Relaxed structures: PbCd3S4

Biaxial strain was applied to PbCd3S4 in the (001) plane. Positive strain is tensile. Indices refer to the conventional cell of the ordered crystal (Pm). The atoms and the rest of the lattice relaxed, so that the only stress is the imposed one.

PbCd3S4 (Pm), relaxed in PBEsol (VASP):
{"group": "Pm", "cell": {"a": 7.071, "b": 4.15, "c": 7.276, "beta": 95.62}, "sites": [["Cd", "1a", 0.0128, 0, 0.3387], ["Cd", "1b", 0.503, 0.5, 0.1559], ["Cd", "1b", 0.9881, 0.5, 0.8564], ["Pb", "1a", 0.4773, 0, 0.6318], ["S", "1a", 0.0812, 0, 0.6909], ["S", "1a", 0.6568, 0, 0.2962], ["S", "1b", 0.1462, 0.5, 0.1889], ["S", "1b", 0.6266, 0.5, 0.8412]]}

PbCd3S4 (Pm), relaxed in LAK (VASP):
{"group": "Pm", "cell": {"a": 7.2, "b": 4.244, "c": 7.553, "beta": 93.83}, "sites": [["Cd", "1a", 0.0061, 0, 0.333], ["Cd", "1b", 0.5031, 0.5, 0.1596], ["Cd", "1b", 0.9932, 0.5, 0.8523], ["Pb", "1a", 0.4867, 0, 0.6458], ["S", "1a", 0.0806, 0, 0.6797], ["S", "1a", 0.6498, 0, 0.3006], ["S", "1b", 0.1413, 0.5, 0.1799], ["S", "1b", 0.6312, 0.5, 0.8491]]}

PbCd3S4 (Pm), relaxed in TM (VASP) (doubtful: it relaxed to a cell whose proportions differ from the given one's by over 8%):
{"group": "Pm", "cell": {"a": 7.01, "b": 4.156, "c": 7.225, "beta": 99.96}, "sites": [["Cd", "1a", 0.3641, 0, 0.0122], ["Cd", "1b", 0.1262, 0.5, 0.4924], ["Cd", "1b", 0.8753, 0.5, 0.979], ["Pb", "1a", 0.5868, 0, 0.4585], ["S", "1a", 0.275, 0, 0.6632], ["S", "1a", 0.7347, 0, 0.1022], ["S", "1b", 0.2285, 0.5, 0.1635], ["S", "1b", 0.8094, 0.5, 0.6211]]}

PbCd3S4 (Pm), +0.75% biaxial strain in the (001) plane, relaxed in HSE06 (VASP):
{"group": "Pm", "cell": {"a": 7.138, "b": 4.234, "c": 7.361, "beta": 94.04}, "sites": [["Cd", "1a", 0.0076, 0, 0.3334], ["Cd", "1b", 0.5029, 0.5, 0.1606], ["Cd", "1b", 0.9925, 0.5, 0.8512], ["Pb", "1a", 0.4851, 0, 0.6445], ["S", "1a", 0.0808, 0, 0.683], ["S", "1a", 0.6503, 0, 0.2991], ["S", "1b", 0.1419, 0.5, 0.1827], ["S", "1b", 0.6309, 0.5, 0.8455]]}

PbCd3S4 (Pm), +0.75% biaxial strain in the (001) plane, relaxed in PBEsol (VASP):
{"group": "Pm", "cell": {"a": 7.124, "b": 4.182, "c": 7.197, "beta": 95.89}, "sites": [["Cd", "1a", 0.0122, 0, 0.3388], ["Cd", "1b", 0.5027, 0.5, 0.1556], ["Cd", "1b", 0.9869, 0.5, 0.8563], ["Pb", "1a", 0.4757, 0, 0.6299], ["S", "1a", 0.0819, 0, 0.6946], ["S", "1a", 0.6575, 0, 0.2944], ["S", "1b", 0.1479, 0.5, 0.1924], ["S", "1b", 0.6272, 0.5, 0.838]]}

PbCd3S4 (Pm), +0.75% biaxial strain in the (001) plane, relaxed in r2SCAN (VASP):
{"group": "Pm", "cell": {"a": 7.198, "b": 4.213, "c": 7.243, "beta": 96.5}, "sites": [["Cd", "1a", 0.0121, 0, 0.3425], ["Cd", "1b", 0.5031, 0.5, 0.1515], ["Cd", "1b", 0.9862, 0.5, 0.8597], ["Pb", "1a", 0.4734, 0, 0.6246], ["S", "1a", 0.0828, 0, 0.6999], ["S", "1a", 0.6587, 0, 0.2912], ["S", "1b", 0.1504, 0.5, 0.1978], ["S", "1b", 0.6252, 0.5, 0.8329]]}

PbCd3S4 (Pm), +0.75% biaxial strain in the (001) plane, relaxed in LAK (VASP):
{"group": "Pm", "cell": {"a": 7.254, "b": 4.276, "c": 7.481, "beta": 93.93}, "sites": [["Cd", "1a", 0.006, 0, 0.3333], ["Cd", "1b", 0.5028, 0.5, 0.1601], ["Cd", "1b", 0.992, 0.5, 0.8517], ["Pb", "1a", 0.4857, 0, 0.6449], ["S", "1a", 0.0805, 0, 0.6819], ["S", "1a", 0.6507, 0, 0.2993], ["S", "1b", 0.1424, 0.5, 0.182], ["S", "1b", 0.6319, 0.5, 0.8467]]}

PbCd3S4 (Pm), +0.75% biaxial strain in the (001) plane, relaxed in TM (VASP) (doubtful: it relaxed to a cell whose proportions differ from the given one's by over 8%):
{"group": "Pm", "cell": {"a": 6.946, "b": 4.186, "c": 7.284, "beta": 100.21}, "sites": [["Cd", "1a", 0.3613, 0, 0.0113], ["Cd", "1b", 0.1278, 0.5, 0.4928], ["Cd", "1b", 0.8726, 0.5, 0.9783], ["Pb", "1a", 0.5875, 0, 0.4577], ["S", "1a", 0.2761, 0, 0.663], ["S", "1a", 0.7359, 0, 0.1019], ["S", "1b", 0.23, 0.5, 0.1647], ["S", "1b", 0.8088, 0.5, 0.6222]]}

PbCd3S4 (Pm), +1.5% biaxial strain in the (001) plane, relaxed in HSE06 (VASP):
{"group": "Pm", "cell": {"a": 7.191, "b": 4.266, "c": 7.288, "beta": 94.14}, "sites": [["Cd", "1a", 0.0071, 0, 0.3337], ["Cd", "1b", 0.5027, 0.5, 0.1602], ["Cd", "1b", 0.9917, 0.5, 0.8513], ["Pb", "1a", 0.484, 0, 0.6434], ["S", "1a", 0.0807, 0, 0.6858], ["S", "1a", 0.6508, 0, 0.2974], ["S", "1b", 0.1431, 0.5, 0.1855], ["S", "1b", 0.6318, 0.5, 0.8426]]}

PbCd3S4 (Pm), +1.5% biaxial strain in the (001) plane, relaxed in PBEsol (VASP):
{"group": "Pm", "cell": {"a": 7.103, "b": 4.213, "c": 7.177, "beta": 96.56}, "sites": [["Cd", "1a", 0.341, 0, 0.0124], ["Cd", "1b", 0.1533, 0.5, 0.5026], ["Cd", "1b", 0.8579, 0.5, 0.9849], ["Pb", "1a", 0.6243, 0, 0.4723], ["S", "1a", 0.291, 0, 0.659], ["S", "1a", 0.7016, 0, "1/12"], ["S", "1b", 0.1989, 0.5, 0.151], ["S", "1b", 0.8321, 0.5, 0.6264]]}

PbCd3S4 (Pm), +1.5% biaxial strain in the (001) plane, relaxed in r2SCAN (VASP):
{"group": "Pm", "cell": {"a": 7.165, "b": 4.244, "c": 7.251, "beta": 96.77}, "sites": [["Cd", "1a", 0.3427, 0, 0.0115], ["Cd", "1b", 0.151, 0.5, 0.5028], ["Cd", "1b", 0.8595, 0.5, 0.9852], ["Pb", "1a", 0.6226, 0, 0.472], ["S", "1a", 0.2896, 0, 0.6591], ["S", "1a", 0.7036, 0, 0.0834], ["S", "1b", 0.2014, 0.5, 0.1521], ["S", "1b", 0.8296, 0.5, 0.6259]]}

PbCd3S4 (Pm), +1.5% biaxial strain in the (001) plane, relaxed in LAK (VASP):
{"group": "Pm", "cell": {"a": 7.308, "b": 4.308, "c": 7.401, "beta": 94.06}, "sites": [["Cd", "1a", 0.0059, 0, 0.3337], ["Cd", "1b", 0.5024, 0.5, 0.161], ["Cd", "1b", 0.9912, 0.5, 0.8499], ["Pb", "1a", 0.4846, 0, 0.6442], ["S", "1a", 0.0807, 0, 0.6844], ["S", "1a", 0.6513, 0, 0.2983], ["S", "1b", 0.1432, 0.5, 0.1842], ["S", "1b", 0.6327, 0.5, 0.8442]]}

PbCd3S4 (Pm), +1.5% biaxial strain in the (001) plane, relaxed in TM (VASP) (doubtful: it relaxed to a cell whose proportions differ from the given one's by over 8%):
{"group": "Pm", "cell": {"a": 6.88, "b": 4.217, "c": 7.338, "beta": 100.3}, "sites": [["Cd", "1a", 0.359, 0, 0.0106], ["Cd", "1b", 0.1295, 0.5, 0.4935], ["Cd", "1b", 0.8705, 0.5, 0.9776], ["Pb", "1a", 0.5882, 0, 0.4571], ["S", "1a", 0.2766, 0, 0.663], ["S", "1a", 0.7371, 0, 0.1012], ["S", "1b", 0.2314, 0.5, 0.1658], ["S", "1b", 0.8077, 0.5, 0.6232]]}

PbCd3S4 (Pm), +2.25% biaxial strain in the (001) plane, relaxed in HSE06 (VASP):
{"group": "Pm", "cell": {"a": 7.216, "b": 4.298, "c": 7.244, "beta": 94.28}, "sites": [["Cd", "1a", 0.3341, 0, 0.0066], ["Cd", "1b", 0.1597, 0.5, 0.5025], ["Cd", "1b", 0.8514, 0.5, 0.9909], ["Pb", "1a", 0.6423, 0, 0.483], ["S", "1a", 0.2959, 0, 0.6512], ["S", "1a", 0.6887, 0, 0.0807], ["S", "1b", 0.1884, 0.5, 0.1444], ["S", "1b", 0.8394, 0.5, 0.6326]]}

PbCd3S4 (Pm), +2.25% biaxial strain in the (001) plane, relaxed in PBEsol (VASP):
{"group": "Pm", "cell": {"a": 7.024, "b": 4.244, "c": 7.23, "beta": 96.88}, "sites": [["Cd", "1a", 0.3414, 0, 0.0119], ["Cd", "1b", 0.1526, 0.5, 0.5024], ["Cd", "1b", 0.8578, 0.5, 0.9837], ["Pb", "1a", 0.6219, 0, 0.4707], ["S", "1a", 0.2892, 0, 0.6594], ["S", "1a", 0.7058, 0, 0.0842], ["S", "1b", 0.2029, 0.5, 0.1528], ["S", "1b", 0.8284, 0.5, 0.6268]]}

PbCd3S4 (Pm), +2.25% biaxial strain in the (001) plane, relaxed in r2SCAN (VASP):
{"group": "Pm", "cell": {"a": 7.091, "b": 4.276, "c": 7.305, "beta": 96.93}, "sites": [["Cd", "1a", 0.3426, 0, 0.0108], ["Cd", "1b", 0.1507, 0.5, 0.5025], ["Cd", "1b", 0.859, 0.5, 0.9844], ["Pb", "1a", 0.6214, 0, 0.4712], ["S", "1a", 0.2884, 0, 0.6592], ["S", "1a", 0.7067, 0, 0.0838], ["S", "1b", 0.2044, 0.5, 0.1535], ["S", "1b", 0.8268, 0.5, 0.6267]]}

PbCd3S4 (Pm), +2.25% biaxial strain in the (001) plane, relaxed in LAK (VASP):
{"group": "Pm", "cell": {"a": 7.332, "b": 4.34, "c": 7.362, "beta": 94.25}, "sites": [["Cd", "1a", 0.3344, 0, 0.006], ["Cd", "1b", 0.1596, 0.5, 0.502], ["Cd", "1b", 0.85, 0.5, 0.9906], ["Pb", "1a", 0.6433, 0, 0.4834], ["S", "1a", 0.2972, 0, 0.6516], ["S", "1a", 0.6875, 0, 0.0804], ["S", "1b", 0.1869, 0.5, 0.1444], ["S", "1b", 0.8411, 0.5, 0.6336]]}

PbCd3S4 (Pm), +2.25% biaxial strain in the (001) plane, relaxed in TM (VASP) (doubtful: it relaxed to a cell whose proportions differ from the given one's by over 8%):
{"group": "Pm", "cell": {"a": 6.814, "b": 4.248, "c": 7.392, "beta": 100.37}, "sites": [["Cd", "1a", 0.3566, 0, 0.01], ["Cd", "1b", 0.1313, 0.5, 0.4941], ["Cd", "1b", 0.8684, 0.5, 0.9769], ["Pb", "1a", 0.5892, 0, 0.4568], ["S", "1a", 0.2769, 0, 0.6629], ["S", "1a", 0.7382, 0, 0.1003], ["S", "1b", 0.2329, 0.5, 0.1668], ["S", "1b", 0.8065, 0.5, 0.6241]]}

PbCd3S4 (Pm), +2.25% biaxial strain in the (001) plane, other dimensions held, relaxed in HSE06 (VASP):
{"group": "Pm", "cell": {"a": 7.245, "b": 4.298, "c": 7.442, "beta": 93.87}, "sites": [["Cd", "1a", 0.0047, 0, 0.3295], ["Cd", "1b", 0.5028, 0.5, 0.1635], ["Cd", "1b", 0.9937, 0.5, 0.846], ["Pb", "1a", 0.4891, 0, 0.6517], ["S", "1a", 0.0817, 0, 0.6783], ["S", "1a", 0.6466, 0, 0.3029], ["S", "1b", 0.1395, 0.5, 0.1786], ["S", "1b", 0.6339, 0.5, 0.8496]]}

PbCd3S4 (Pm), +2.25% biaxial strain in the (001) plane, other dimensions held, relaxed in PBEsol (VASP):
{"group": "Pm", "cell": {"a": 7.23, "b": 4.244, "c": 7.278, "beta": 95.75}, "sites": [["Cd", "1a", 0.0078, 0, 0.3327], ["Cd", "1b", 0.5022, 0.5, 0.1597], ["Cd", "1b", 0.9899, 0.5, 0.8496], ["Pb", "1a", 0.481, 0, 0.6401], ["S", "1a", 0.0821, 0, 0.6873], ["S", "1a", 0.6525, 0, 0.2995], ["S", "1b", 0.1445, 0.5, 0.1867], ["S", "1b", 0.6319, 0.5, 0.8445]]}

PbCd3S4 (Pm), +2.25% biaxial strain in the (001) plane, other dimensions held, relaxed in r2SCAN (VASP):
{"group": "Pm", "cell": {"a": 7.305, "b": 4.276, "c": 7.327, "beta": 96.3}, "sites": [["Cd", "1a", 0.008, 0, 0.3351], ["Cd", "1b", 0.503, 0.5, 0.1571], ["Cd", "1b", 0.9893, 0.5, 0.8518], ["Pb", "1a", 0.4793, 0, 0.6363], ["S", "1a", 0.082, 0, 0.6911], ["S", "1a", 0.6538, 0, 0.2973], ["S", "1b", 0.1465, 0.5, 0.1905], ["S", "1b", 0.6301, 0.5, 0.8408]]}

PbCd3S4 (Pm), +2.25% biaxial strain in the (001) plane, other dimensions held, relaxed in LAK (VASP):
{"group": "Pm", "cell": {"a": 7.362, "b": 4.34, "c": 7.556, "beta": 93.98}, "sites": [["Cd", "1a", 0.0028, 0, 0.3305], ["Cd", "1b", 0.5021, 0.5, 0.1611], ["Cd", "1b", 0.9945, 0.5, 0.8467], ["Pb", "1a", 0.4895, 0, 0.6514], ["S", "1a", 0.0812, 0, 0.6785], ["S", "1a", 0.6463, 0, 0.3026], ["S", "1b", 0.1399, 0.5, 0.1793], ["S", "1b", 0.6357, 0.5, 0.8499]]}

PbCd3S4 (Pm), +2.25% biaxial strain in the (001) plane, other dimensions held, relaxed in TM (VASP) (doubtful: it relaxed to a cell whose proportions differ from the given one's by over 8%):
{"group": "Pm", "cell": {"a": 7.019, "b": 4.248, "c": 7.393, "beta": 100.23}, "sites": [["Cd", "1a", 0.349, 0, 0.011], ["Cd", "1b", 0.1394, 0.5, 0.4984], ["Cd", "1b", 0.8625, 0.5, 0.9802], ["Pb", "1a", 0.6009, 0, 0.4607], ["S", "1a", 0.2864, 0, 0.6616], ["S", "1a", 0.723, 0, 0.0942], ["S", "1b", 0.2204, 0.5, 0.1619], ["S", "1b", 0.8183, 0.5, 0.6241]]}
